Computed properties of Ti7Bi (I4/mmm)

The starting structure is a calculated one from the Alexandria database (agm005548083).

How was it computed?
We optimised the atoms and lattice with plane-wave r2SCAN in VASP, keeping the symmetry. We then ran rVV10 (VASP) on the result. For comparison we relaxed it with PBEsol (Quantum ESPRESSO) and the machine-learned potential MACE-MPA-0.

Computing times, on virtual CPUs of a shared Intel Xeon server
Method | k-points | One run
r2SCAN (VASP) | 9×9×9 | not given
r2SCAN (GPAW) | 9×9×9 | 24 min on 8 CPUs
PBEsol (Quantum ESPRESSO) | 9×9×9 | not given
rVV10 (VASP) | 9×9×9 | not given
rMS-RPBEl (VASP) | 9×9×9 | not given
MACE-MPA-0 | n/a | under 1 s on 1 CPU
One run is the wall time to compute the 8-atom cell from scratch, at fixed geometry with those k-points, plus any analysis of its bands, orbitals and charges, which differs between methods.

The density of states is a broadened average over interpolated bands, and can be 20% or more from the value at the Fermi level itself.

What does the calculation predict?
Formation energy (eV/atom): r2SCAN gives −0.061, MACE-MPA-0 gives −0.037
Volume per atom (Å³): r2SCAN gives 18.15, PBEsol gives 17.57, MACE-MPA-0 gives 17.97
Density of states at E_F (states/eV per atom): r2SCAN gives 1.17, PBEsol gives 1.36, rVV10 gives 1.39

It has no band gap in r2SCAN, and the states at the Fermi level are mainly Ti d. The tight-binding model GFN1-xTB has no result, as it failed a test of convergence.

What is known of its stability?
At 0 K, MACE-MPA-0 finds almost no stiffness against one strain.

Where are the atoms?
data_Ti7Bi
_symmetry_space_group_name_H-M 'I4/mmm'
_symmetry_Int_Tables_number 139
_cell_length_a 4.076
_cell_length_b 4.076
_cell_length_c 17.48
_cell_angle_alpha 90
_cell_angle_beta 90
_cell_angle_gamma 90
loop_
_atom_site_label
_atom_site_fract_x
_atom_site_fract_y
_atom_site_fract_z
Ti1 0 0 0
Ti2 0 0 0.2523
Ti3 0 0.5 0.1327
Bi1 0 0 0.5